Relaxed structures: In2Ga3AlN6

In In2Ga3AlN6, every N atom was replaced by P or As. Each began in the structure of In2Ga3AlN6, and the atoms and the lattice relaxed within its symmetry.

In2Ga3AlN6 (Cm), relaxed in PBEsol (VASP):
{"group": "Cm", "cell": {"a": 17.274, "b": 3.273, "c": 5.281, "beta": 90.06}, "sites": [["Al", "2a", 0.2821, 0.5, 0.9947], ["Ga", "2a", 0.2292, 0, 0.4971], ["Ga", "2a", 0.3836, 0.5, 0.497], ["Ga", "2a", 0.4373, 0, 0.9971], ["In", "2a", 0.0508, 0.5, 0.4963], ["In", "2a", 0.1168, 0, 0.996], ["N", "2a", 0.0447, 0.5, 0.8996], ["N", "2a", 0.1222, 0, 0.3996], ["N", "2a", 0.2361, 0, 0.872], ["N", "2a", 0.2782, 0.5, 0.36], ["N", "2a", 0.3857, 0.5, 0.8715], ["N", "2a", 0.433, 0, 0.3691]]}

In2Ga3AlN6 (Cm), relaxed in PBE (CP2K):
{"group": "Cm", "cell": {"a": 17.519, "b": 3.322, "c": 5.364, "beta": 90.07}, "sites": [["Al", "2a", 0.2821, 0.5, 0.9943], ["Ga", "2a", 0.2297, 0, 0.4966], ["Ga", "2a", 0.3836, 0.5, 0.4964], ["Ga", "2a", 0.4368, 0, 0.9973], ["In", "2a", 0.0511, 0.5, 0.4976], ["In", "2a", 0.1168, 0, 0.9971], ["N", "2a", 0.0446, 0.5, 0.8999], ["N", "2a", 0.1223, 0, 0.3998], ["N", "2a", 0.2366, 0, 0.8727], ["N", "2a", 0.2784, 0.5, 0.3572], ["N", "2a", 0.3848, 0.5, 0.8718], ["N", "2a", 0.4333, 0, 0.3693]]}

In2Ga3AlP6 (Cm), relaxed in PBEsol (VASP):
{"group": "Cm", "cell": {"a": 20.551, "b": 3.937, "c": 6.469, "beta": 90.0}, "sites": [["Al", "2a", 0.2194, 0, 0.0025], ["Ga", "2a", 0.0608, 0.5, 0.9998], ["Ga", "2a", 0.114, 0, 0.502], ["Ga", "2a", 0.2725, 0.5, 0.4989], ["In", "2a", 0.3865, 0.5, 0.9987], ["In", "2a", 0.4469, 0, 0.499], ["P", "2a", 0.0631, 0.5, 0.6322], ["P", "2a", 0.1114, 0, 0.1315], ["P", "2a", 0.2218, 0, 0.6305], ["P", "2a", 0.2703, 0.5, 0.132], ["P", "2a", 0.3808, 0.5, 0.6114], ["P", "2a", 0.4524, 0, 0.1116]]}

In2Ga3AlP6 (Cm), relaxed in PBE (CP2K):
{"group": "Cm", "cell": {"a": 20.842, "b": 3.991, "c": 6.557, "beta": 90.01}, "sites": [["Al", "2a", 0.2193, 0, 0.0018], ["Ga", "2a", 0.0609, 0.5, 0.0023], ["Ga", "2a", 0.1142, 0, 0.5044], ["Ga", "2a", 0.2724, 0.5, 0.4963], ["In", "2a", 0.3865, 0.5, 0.9976], ["In", "2a", 0.4469, 0, 0.499], ["P", "2a", 0.063, 0.5, 0.6336], ["P", "2a", 0.1122, 0, 0.1322], ["P", "2a", 0.222, 0, 0.6315], ["P", "2a", 0.2697, 0.5, 0.1291], ["P", "2a", 0.3807, 0.5, 0.6104], ["P", "2a", 0.4523, 0, 0.1117]]}

In2Ga3AlAs6 (Cm), relaxed in PBEsol (VASP):
{"group": "Cm", "cell": {"a": 21.335, "b": 4.094, "c": 6.724, "beta": 90.0}, "sites": [["Al", "2a", 0.2196, 0, 0.9975], ["As", "2a", 0.0626, 0.5, 0.3682], ["As", "2a", 0.1115, 0, 0.8688], ["As", "2a", 0.2219, 0, 0.3693], ["As", "2a", 0.2707, 0.5, 0.8687], ["As", "2a", 0.3812, 0.5, 0.3878], ["As", "2a", 0.452, 0, 0.8877], ["Ga", "2a", 0.0606, 0.5, 0.0003], ["Ga", "2a", 0.1139, 0, 0.4979], ["Ga", "2a", 0.2726, 0.5, 0.5015], ["In", "2a", 0.3867, 0.5, 0.0013], ["In", "2a", 0.4466, 0, 0.501]]}

In2Ga3AlAs6 (Cm), relaxed in PBE (CP2K):
{"group": "Cm", "cell": {"a": 21.736, "b": 4.167, "c": 6.846, "beta": 90.02}, "sites": [["Al", "2a", 0.219, 0, 0.9983], ["As", "2a", 0.0629, 0.5, 0.3665], ["As", "2a", 0.1117, 0, 0.8678], ["As", "2a", 0.2227, 0, 0.3685], ["As", "2a", 0.2698, 0.5, 0.8717], ["As", "2a", 0.3816, 0.5, 0.3891], ["As", "2a", 0.4511, 0, 0.8874], ["Ga", "2a", 0.0599, 0.5, 0.9968], ["Ga", "2a", 0.1148, 0, 0.4955], ["Ga", "2a", 0.2732, 0.5, 0.5042], ["In", "2a", 0.3861, 0.5, 0.003], ["In", "2a", 0.4471, 0, 0.501]]}
